Computed properties of Sr3Ca2O5 (C2/m)

The starting structure is that of SrO (Fm-3m), with 2/5 of the Sr replaced by Ca in one ordered arrangement.

Method
The geometry is from LDA (Quantum ESPRESSO, 40 Ry cutoff) under symmetry constraints. Values from the machine-learned potential SevenNet-0+D3(BJ) follow a separate relaxation.

Computing times, on virtual CPUs of a shared server
Method | k-points | One run
LDA (Quantum ESPRESSO) | 8×8×8 | 2.2 min on 8 CPUs
SevenNet-0+D3(BJ) | n/a | under 1 s on 1 CPU
One run is the wall time to compute the 10-atom cell from scratch, at fixed geometry with those k-points, plus any analysis of its bands, orbitals and charges, which differs between methods.

Structure
data_Sr3Ca2O5
_symmetry_space_group_name_H-M 'C2/m'
_symmetry_Int_Tables_number 12
_cell_length_a 11.548
_cell_length_b 3.486
_cell_length_c 8.565
_cell_angle_alpha 90
_cell_angle_beta 119.61
_cell_angle_gamma 90
loop_
_atom_site_label
_atom_site_fract_x
_atom_site_fract_y
_atom_site_fract_z
O1 0.4049 0 0.11
O2 0.1986 0 0.3143
O3 0 0 0.5
Ca1 0.398 0 0.597
Sr1 0.1984 0 0.7928
Sr2 0 0 0

Sr has 6 O at 2.42 to 2.58 Å; Ca has 6 O at 2.38 to 2.47 Å.

Stability
At 0 K, LDA in the program VASP finds no imaginary vibration at the zone centre.

Properties
Property | Method and value
Band gap (eV) | LDA gives 3.21
Formation energy (eV/atom) | LDA gives −3.185, SevenNet-0+D3(BJ) gives −2.968
Volume per atom (Å³) | LDA gives 14.99, SevenNet-0+D3(BJ) gives 15.78
Bulk modulus (GPa) | SevenNet-0+D3(BJ) gives 89
Harmonic-mean hole mass (m_e) | LDA gives 0.81
Highest TO phonon at Γ (cm⁻¹) | SevenNet-0+D3(BJ) gives 422

In LDA the gap is indirect; the valence edge is mainly O p; the conduction edge is mainly Sr d and Ca d.